Relaxed structures: ScInO3

In ScInO3, a fraction x of the In atoms was replaced by Ga. Every composition used one cell of 10 atoms with 2 of these sites, and the atoms and the lattice relaxed.

Sc2InGaO6 (R3), relaxed in PBEsol:
{"group": "R3", "cell": {"a": 5.293, "c": 13.981}, "sites": [["Ga", "3a", 0, 0, 0.6462], ["In", "3a", 0, 0, 0.3596], ["O", "9b", 0.0114, 0.3667, 0.9153], ["O", "9b", 0.0187, 0.7209, 0.7481], ["Sc", "3a", 0, 0, 0.1454], ["Sc", "3a", 0, 0, 0.8587]]}
